Relaxed structures: Ag2Co2TeO6

In Ag2Co2TeO6, every Ag atom was replaced by Na, Cu or Au. Each began in the structure of Ag2Co2TeO6, and the atoms and the lattice relaxed within its symmetry.

Na2Co2TeO6 (C2/m), spin-polarized, relaxed in PBEsol (VASP) (doubtful: the cells may differ in a second way, such as a distortion that only some of them made, so their differences needn't come from the stated change):
{"group": "C2/m", "cell": {"a": 5.45, "b": 8.675, "c": 5.763, "beta": 108.12}, "sites": [["Co", "4h", 0, 0.3521, 0.5], ["Na", "4g", 0, 0.1887, 0], ["O", "4i", 0.2285, 0, 0.2933], ["O", "8j", 0.2189, 0.1628, 0.6912], ["Te", "2c", 0, 0, 0.5]]}

Cu2Co2TeO6 (C2/m), spin-polarized, relaxed in PBEsol (VASP):
{"group": "C2/m", "cell": {"a": 5.403, "b": 8.95, "c": 5.939, "beta": 105.85}, "sites": [["Co", "4h", 0, 0.3491, 0.5], ["Cu", "4g", 0, 0.1621, 0], ["O", "4i", 0.1379, 0.5, 0.3184], ["O", "8j", 0.1068, 0.1651, 0.319], ["Te", "2c", 0, 0, 0.5]]}

Au2Co2TeO6 (C2/m), spin-polarized, relaxed in PBEsol (VASP):
{"group": "C2/m", "cell": {"a": 5.387, "b": 9.007, "c": 6.311, "beta": 104.32}, "sites": [["Au", "4g", 0, 0.1663, 0], ["Co", "4h", 0, 0.3477, 0.5], ["O", "4i", 0.1411, 0.5, 0.3341], ["O", "8j", 0.1125, 0.1665, 0.3313], ["Te", "2c", 0, 0, 0.5]]}

Au2Co2TeO6 (C2/m), held on the lattice of Ag2Co2TeO6, spin-polarized, relaxed in r2SCAN (VASP):
{"group": "C2/m", "cell": {"a": 5.328, "b": 9.176, "c": 6.323, "beta": 99.74}, "sites": [["Au", "4g", 0, 0.1634, 0], ["Co", "4h", 0, 0.3387, 0.5], ["O", "4i", 0.1598, 0.5, 0.3464], ["O", "8j", 0.1165, 0.1598, 0.33], ["Te", "2c", 0, 0, 0.5]]}

Au2Co2TeO6 (C2/m), held on the lattice of Ag2Co2TeO6, spin-polarized, relaxed in PBEsol (VASP):
{"group": "C2/m", "cell": {"a": 5.371, "b": 8.9, "c": 6.343, "beta": 102.35}, "sites": [["Au", "4g", 0, 0.1666, 0], ["Co", "4h", 0, 0.3475, 0.5], ["O", "4i", 0.1489, 0.5, 0.3352], ["O", "8j", 0.1166, 0.1665, 0.329], ["Te", "2c", 0, 0, 0.5]]}
